Relaxed structures: CuAgZnSiSTe3

Biaxial strain was applied to CuAgZnSiSTe3 in the (001) plane. Positive strain is tensile. Indices refer to the conventional cell of the ordered crystal (P1). The atoms and the rest of the lattice relaxed, so that the only stress is the imposed one.

CuAgZnSiSTe3 (P1), -1.6% biaxial strain in the (001) plane, relaxed in HSE06:
8
Lattice="-5.7729 0.0062 0.0029 0.1101 -5.8134 -0.0017 2.7168 2.898 6.1213" pbc="T T T"
Te -2.904 -3.1 1.341
S -0.056 0.154 1.563
Zn -1.415 -1.402 2.841
Si 1.245 1.328 2.843
Te 0.099 -2.939 4.377
Te -3.088 -0.037 4.383
Cu 1.522 -1.612 6.107
Ag -1.755 1.635 6.121

CuAgZnSiSTe3 (P1), -1.6% biaxial strain in the (001) plane, relaxed in PBEsol:
8
Lattice="-5.7318 0 0.0033 0.1031 -5.7684 -0.004 2.7 2.8811 5.9829" pbc="T T T"
Ag -4.439 -1.245 0.013
Te -2.87 -3.07 1.277
S -0.089 0.135 1.484
Zn -1.407 -1.393 2.763
Si 1.229 1.308 2.778
Te 0.085 -2.892 4.311
Te -3.041 -0.054 4.323
Cu 1.517 -1.591 5.968

CuAgZnSiSTe3 (P1), -1.6% biaxial strain in the (001) plane, relaxed in r2SCAN:
8
Lattice="-5.7622 0.0023 0.0092 0.1059 -5.8044 -0.0133 2.707 2.9075 6.0752" pbc="T T T"
Ag -4.482 -1.249 0.014
Te -2.885 -3.088 1.309
S -0.082 0.161 1.539
Zn -1.412 -1.401 2.812
Si 1.241 1.326 2.82
Te 0.093 -2.922 4.353
Te -3.068 -0.049 4.367
Cu 1.512 -1.595 6.047

CuAgZnSiSTe3 (P1), -0.8% biaxial strain in the (001) plane, relaxed in HSE06:
8
Lattice="-5.8199 0.0063 0.0014 0.111 -5.8607 0 2.7404 2.9199 6.0645" pbc="T T T"
Te -2.929 -3.128 1.326
S -0.051 0.156 1.544
Zn -1.426 -1.411 2.818
Si 1.254 1.339 2.814
Te 0.103 -2.964 4.339
Te -3.119 -0.036 4.344
Cu 1.533 -1.625 6.056
Ag -1.761 1.64 6.062

CuAgZnSiSTe3 (P1), -0.8% biaxial strain in the (001) plane, relaxed in PBEsol:
8
Lattice="-5.7784 0 0.0014 0.1039 -5.8153 -0.0016 2.7239 2.9021 5.9224" pbc="T T T"
Ag -4.466 -1.262 0.012
Te -2.894 -3.098 1.263
S -0.085 0.134 1.463
Zn -1.418 -1.401 2.737
Si 1.237 1.317 2.747
Te 0.088 -2.915 4.271
Te -3.071 -0.053 4.283
Cu 1.528 -1.605 5.912

CuAgZnSiSTe3 (P1), -0.8% biaxial strain in the (001) plane, relaxed in r2SCAN:
8
Lattice="-5.8091 0.0023 0.0073 0.1068 -5.8516 -0.0114 2.7311 2.9289 6.017" pbc="T T T"
Ag -4.509 -1.265 0.012
Te -2.91 -3.117 1.295
S -0.079 0.162 1.518
Zn -1.423 -1.412 2.787
Si 1.249 1.335 2.79
Te 0.097 -2.945 4.315
Te -3.097 -0.048 4.327
Cu 1.524 -1.606 5.994

CuAgZnSiSTe3 (P1), +0.8% biaxial strain in the (001) plane, relaxed in HSE06:
8
Lattice="-5.9137 0.0064 -0.0008 0.1128 -5.9552 0.0023 2.7867 2.9648 5.9491" pbc="T T T"
Te -2.982 -3.186 1.294
S -0.047 0.16 1.506
Zn -1.452 -1.436 2.771
Si 1.271 1.357 2.754
Te 0.113 -3.013 4.263
Te -3.177 -0.031 4.266
Cu 1.557 -1.645 5.948
Ag -1.774 1.658 5.943

CuAgZnSiSTe3 (P1), +0.8% biaxial strain in the (001) plane, relaxed in PBEsol:
8
Lattice="-5.8716 0 -0.0014 0.1056 -5.9091 0.0018 2.7706 2.9456 5.8005" pbc="T T T"
Ag -4.524 -1.292 0.008
Te -2.944 -3.154 1.232
S -0.08 0.135 1.423
Zn -1.441 -1.423 2.686
Si 1.254 1.336 2.685
Te 0.096 -2.963 4.19
Te -3.128 -0.051 4.199
Cu 1.551 -1.627 5.8

CuAgZnSiSTe3 (P1), +0.8% biaxial strain in the (001) plane, relaxed in r2SCAN:
8
Lattice="-5.9027 0.0024 0.0038 0.1085 -5.9459 -0.0075 2.779 2.9718 5.8995" pbc="T T T"
Ag -4.565 -1.297 0.009
Te -2.96 -3.176 1.265
S -0.072 0.163 1.478
Zn -1.448 -1.433 2.738
Si 1.265 1.353 2.729
Te 0.106 -2.992 4.236
Te -3.156 -0.045 4.248
Cu 1.548 -1.631 5.885

CuAgZnSiSTe3 (P1), +1.6% biaxial strain in the (001) plane, relaxed in HSE06:
8
Lattice="-5.9607 0.0064 -0.0019 0.1137 -6.0025 0.0038 2.81 2.987 5.8917" pbc="T T T"
Cu -1.242 -4.646 0.003
Te -3.007 -3.214 1.278
S -0.041 0.163 1.487
Zn -1.463 -1.445 2.748
Si 1.281 1.369 2.725
Te 0.116 -3.038 4.225
Te -3.207 -0.031 4.228
Ag -1.783 1.664 5.883

CuAgZnSiSTe3 (P1), +1.6% biaxial strain in the (001) plane, relaxed in PBEsol:
8
Lattice="-5.9182 0 -0.0027 0.1064 -5.956 0.0035 2.7939 2.9673 5.7388" pbc="T T T"
Cu -1.231 -4.607 0.003
Ag -4.554 -1.307 0.007
Te -2.969 -3.182 1.217
S -0.077 0.135 1.403
Zn -1.453 -1.433 2.659
Si 1.262 1.345 2.653
Te 0.099 -2.987 4.148
Te -3.157 -0.05 4.158

CuAgZnSiSTe3 (P1), +1.6% biaxial strain in the (001) plane, relaxed in r2SCAN:
8
Lattice="-5.9496 0.0024 0.0023 0.1094 -5.9931 -0.0058 2.8026 2.9936 5.8401" pbc="T T T"
Ag -4.593 -1.312 0.007
Te -2.985 -3.205 1.25
S -0.069 0.165 1.458
Zn -1.46 -1.443 2.714
Si 1.274 1.363 2.698
Te 0.11 -3.016 4.197
Te -3.185 -0.044 4.208
Cu 1.56 -1.643 5.83

CuAgZnSiSTe3 (P1), +1.6% biaxial strain in the (001) plane, other dimensions held, relaxed in HSE06:
8
Lattice="-5.9607 0.0064 0.0001 0.1137 -6.0025 0.0014 2.808 2.9892 6.0068" pbc="T T T"
Cu -1.246 -4.646 0.001
Te -3.008 -3.211 1.315
S -0.037 0.167 1.521
Zn -1.461 -1.443 2.807
Si 1.281 1.371 2.777
Te 0.116 -3.042 4.299
Te -3.212 -0.029 4.302
Ag -1.786 1.661 5.994

CuAgZnSiSTe3 (P1), +1.6% biaxial strain in the (001) plane, other dimensions held, relaxed in PBEsol:
8
Lattice="-5.9182 0 0 0.1064 -5.956 0.0001 2.7912 2.9706 5.8617" pbc="T T T"
Cu -1.234 -4.61 0
Ag -4.558 -1.312 0.003
Te -2.968 -3.18 1.251
S -0.071 0.141 1.435
Zn -1.452 -1.427 2.722
Si 1.262 1.35 2.71
Te 0.097 -2.989 4.232
Te -3.164 -0.048 4.242

CuAgZnSiSTe3 (P1), +1.6% biaxial strain in the (001) plane, other dimensions held, relaxed in r2SCAN:
8
Lattice="-5.9496 0.0024 0.0056 0.1094 -5.9931 -0.0087 2.7993 2.9966 5.9583" pbc="T T T"
Ag -4.594 -1.314 0.003
Te -2.986 -3.205 1.284
S -0.065 0.168 1.492
Zn -1.463 -1.44 2.774
Si 1.271 1.366 2.753
Te 0.109 -3.017 4.274
Te -3.192 -0.04 4.289
Cu 1.556 -1.642 5.946
